Relaxed structures: Mo2Re2S7Se

In Mo2Re2S7Se, every Mo atom was replaced by Sn or W. Each began in the structure of Mo2Re2S7Se, and the atoms and the lattice relaxed within its symmetry.

Mo2Re2S7Se (P3m1), unstable to distortion according to a learned potential, relaxed in PBE+D3(BJ) (GPAW):
{"group": "P3m1", "cell": {"a": 3.145, "c": 24.195}, "sites": [["Mo", "1a", 0, 0, 0.1265], ["Mo", "1c", "2/3", "1/3", 0.3758], ["Re", "1a", 0, 0, 0.6221], ["Re", "1c", "2/3", "1/3", 0.8796], ["S", "1a", 0, 0, 0.311], ["S", "1a", 0, 0, 0.4407], ["S", "1a", 0, 0, 0.9417], ["S", "1c", "2/3", "1/3", 0.0616], ["S", "1c", "2/3", "1/3", 0.1913], ["S", "1c", "2/3", "1/3", 0.5584], ["S", "1c", "2/3", "1/3", 0.6876], ["Se", "1a", 0, 0, 0.8038]]}
